Relaxed structures: In2AlP2As

In In2AlP2As, one P atom in 8 (next to 1 Al and 3 In) was replaced by C or S. All runs used one cell of 24 atoms, in which the atoms and the lattice relaxed.

In2AlP2As (P3m1), relaxed in r2SCAN+D3(BJ) (GPAW):
{"group": "P3m1", "cell": {"a": 4.105, "c": 10.036}, "sites": [["Al", "1b", "1/3", "2/3", 0.3386], ["As", "1c", "2/3", "1/3", 0.2633], ["In", "1a", 0, 0, 0.6607], ["In", "1c", "2/3", "1/3", 0.0012], ["P", "1a", 0, 0, 0.9133], ["P", "1b", "1/3", "2/3", 0.5729]]}

C substituting for P (next to 1 Al and 3 In) in In2AlP2As (P3m1), 1 in 8, relaxed in PBE (GPAW):
{"group": "P3m1", "cell": {"a": 8.199, "c": 10.056}, "sites": [["Al", "1a", 0, 0, 0.6273], ["Al", "3d", 0.0013, 0.5006, 0.659], ["As", "1c", "2/3", "1/3", 0.7425], ["As", "3d", 0.1632, 0.3263, 0.7312], ["C", "1a", 0, 0, 0.4302], ["In", "1b", "1/3", "2/3", 0.3405], ["In", "1c", "2/3", "1/3", 0.009], ["In", "3d", 0.1647, 0.3293, 0.9948], ["In", "3d", 0.2948, 0.1474, 0.3511], ["P", "1b", "1/3", "2/3", 0.0842], ["P", "3d", 0.3289, 0.1645, 0.0949], ["P", "3d", 0.5029, 0.0058, 0.4244]]}

S substituting for P (next to 1 Al and 3 In) in In2AlP2As (P3m1), 1 in 8, relaxed in PBE (GPAW) (doubtful):
{"group": "P3m1", "cell": {"a": 8.347, "c": 10.204}, "sites": [["Al", "1a", 0, 0, 0.6637], ["Al", "3d", 0.5002, 0.0004, 0.6621], ["As", "1c", "2/3", "1/3", 0.7366], ["As", "3d", 0.1666, 0.3332, 0.7355], ["In", "1b", "1/3", "2/3", 0.3348], ["In", "1c", "2/3", "1/3", 0.0007], ["In", "3d", 0.1663, 0.3327, 0.9985], ["In", "3d", 0.3459, 0.1729, 0.3374], ["P", "1b", "1/3", "2/3", 0.0837], ["P", "3d", 0.0037, 0.5019, 0.4291], ["P", "3d", 0.3322, 0.1661, 0.087], ["S", "1a", 0, 0, 0.4314]]}

S substituting for P (next to 1 Al and 3 In) in In2AlP2As (P3m1), 1 in 8, relaxed in r2SCAN+D3(BJ) (GPAW):
{"group": "P3m1", "cell": {"a": 8.217, "c": 10.08}, "sites": [["Al", "1a", 0, 0, 0.6632], ["Al", "3d", 0.5005, 0.0009, 0.6634], ["As", "1c", "2/3", "1/3", 0.7375], ["As", "3d", 0.1663, 0.3327, 0.7353], ["In", "1b", "1/3", "2/3", 0.3347], ["In", "1c", "2/3", "1/3", 0.9998], ["In", "3d", 0.1666, 0.3331, 0.9973], ["In", "3d", 0.3457, 0.1729, 0.3372], ["P", "1b", "1/3", "2/3", 0.084], ["P", "3d", 0.0037, 0.5018, 0.4299], ["P", "3d", 0.3319, 0.1659, 0.0871], ["S", "1a", 0, 0, 0.4305]]}
